Relaxed structures: Ge2Sc2Te5

A uniaxial stress strained Ge2Sc2Te5 along [1-100]. Positive strain is tensile. Indices refer to the conventional cell of the ordered crystal (P-3m1). The atoms and the rest of the lattice relaxed, so that the only stress is the imposed one.

Ge2Sc2Te5 (P-3m1), +1% uniaxial strain along [1-100], relaxed in rVV10:
{"group": "C2/m", "cell": {"a": 7.408, "b": 4.226, "c": 17.196, "beta": 90.18}, "sites": [["Ge", "4i", 0.1669, 0.5, 0.8978], ["Sc", "4i", 0.0003, 0, 0.3186], ["Te", "2a", 0, 0, 0], ["Te", "4i", 0.166, 0.5, 0.2074], ["Te", "4i", 0.1671, 0.5, 0.5947]]}

Ge2Sc2Te5 (P-3m1), +2% uniaxial strain along [1-100], relaxed in rVV10:
{"group": "C2/m", "cell": {"a": 7.481, "b": 4.217, "c": 17.151, "beta": 90.35}, "sites": [["Ge", "4i", 0.167, 0.5, 0.8979], ["Sc", "4i", 0.0008, 0, 0.3185], ["Te", "2a", 0, 0, 0], ["Te", "4i", 0.1653, 0.5, 0.2074], ["Te", "4i", 0.1675, 0.5, 0.5951]]}

Ge2Sc2Te5 (P-3m1), +3% uniaxial strain along [1-100], relaxed in rVV10:
{"group": "C2/m", "cell": {"a": 7.554, "b": 4.21, "c": 17.099, "beta": 90.49}, "sites": [["Ge", "4i", 0.167, 0.5, 0.8979], ["Sc", "4i", 0.0014, 0, 0.3186], ["Te", "2a", 0, 0, 0], ["Te", "4i", 0.1644, 0.5, 0.2074], ["Te", "4i", 0.1678, 0.5, 0.5953]]}

Ge2Sc2Te5 (P-3m1), +3% uniaxial strain along [1-100], other dimensions held, relaxed in rVV10:
{"group": "C2/m", "cell": {"a": 7.555, "b": 4.235, "c": 17.247, "beta": 90.0}, "sites": [["Ge", "4i", 0.1678, 0.5, 0.1017], ["Sc", "4i", 0.0016, 0, 0.3174], ["Te", "2a", 0, 0, 0], ["Te", "4i", 0.1623, 0.5, 0.7935], ["Te", "4i", 0.1717, 0.5, 0.4026]]}
